Crystal record: TiPtSi2 (Pmn21)

The starting structure is that of PtSi (Pnma), with 1/2 of the Pt replaced by Ti in one ordered arrangement.

How was it computed?
Structure relaxed by PBE in the program Quantum ESPRESSO. Relaxed separately: the machine-learned potential PET-MAD-S 1.6.

Computing times, on virtual CPUs of a shared server
Method | k-points | One run
PBE (Quantum ESPRESSO) | 10×7×6 | 90 s on 8 CPUs
PET-MAD-S 1.6 | n/a | under 1 s on 1 CPU
One run is the wall time to compute the 8-atom cell from scratch, at fixed geometry with those k-points, plus any analysis of its bands, orbitals and charges, which differs between methods.

The density of states is a broadened average over interpolated bands, and can be 20% or more from the value at the Fermi level itself.

What does the calculation predict?
Property | Method and value
Formation energy (eV/atom) | PBE gives −0.609, PET-MAD-S 1.6 gives −0.586
Volume per atom (Å³) | PBE gives 15.51, PET-MAD-S 1.6 gives 15.45
Bulk modulus (GPa) | PET-MAD-S 1.6 gives 148
Density of states at E_F (states/eV per atom) | PBE gives 0.37

It has no band gap in PBE.

What is known of its stability?
At 0 K, PET-MAD-S 1.6 finds no imaginary vibration in a supercell of 64 atoms.

Where are the atoms?
The crystal is orthorhombic (Pmn21). Its primitive cell in POSCAR format:
TiPtSi2
1.0
3.5655 0 0
0 5.5168 0
0 0 6.3076
Si Ti Pt
4 2 2
Direct
0.5 0.1088 0.9291
0 0.4124 0.0709
0.5 0.5876 0.5709
0 0.8912 0.4291
0.5 0.2263 0.3178
0 0.7737 0.8178
0 0.2602 0.6822
0.5 0.7398 0.1822